Relaxed structures: Tl4AsF

A uniaxial stress strained Tl4AsF along [11-20]. Positive strain is tensile. The atoms and the rest of the lattice relaxed, so that the only stress is the imposed one.

Tl4AsF (R-3m), +1% uniaxial strain along [11-20], relaxed in PBEsol (Quantum ESPRESSO):
{"group": "C2/m", "cell": {"a": 9.178, "b": 5.417, "c": 6.957, "beta": 117.71}, "sites": [["As", "2a", 0, 0, 0], ["F", "2d", 0, 0.5, 0.5], ["Tl", "4i", 0.1317, 0.5, 0.9007], ["Tl", "4i", 0.159, 0, 0.4725]]}

Tl4AsF (R-3m), +2% uniaxial strain along [11-20], relaxed in PBEsol (Quantum ESPRESSO):
{"group": "C2/m", "cell": {"a": 9.124, "b": 5.471, "c": 6.95, "beta": 118.14}, "sites": [["As", "2a", 0, 0, 0], ["F", "2d", 0, 0.5, 0.5], ["Tl", "4i", 0.1315, 0.5, 0.9024], ["Tl", "4i", 0.161, 0, 0.4741]]}

Tl4AsF (R-3m), +3% uniaxial strain along [11-20], relaxed in PBEsol (Quantum ESPRESSO):
{"group": "C2/m", "cell": {"a": 9.069, "b": 5.524, "c": 6.951, "beta": 118.59}, "sites": [["As", "2a", 0, 0, 0], ["F", "2d", 0, 0.5, 0.5], ["Tl", "4i", 0.1315, 0.5, 0.9041], ["Tl", "4i", 0.163, 0, 0.4753]]}

Tl4AsF (R-3m), +3% uniaxial strain along [11-20], other dimensions held, relaxed in PBEsol (Quantum ESPRESSO):
{"group": "C2/m", "cell": {"a": 9.289, "b": 5.524, "c": 6.879, "beta": 116.75}, "sites": [["As", "2a", 0, 0, 0], ["F", "2d", 0, 0.5, 0.5], ["Tl", "4i", 0.1336, 0.5, 0.9033], ["Tl", "4i", 0.1599, 0, 0.472]]}
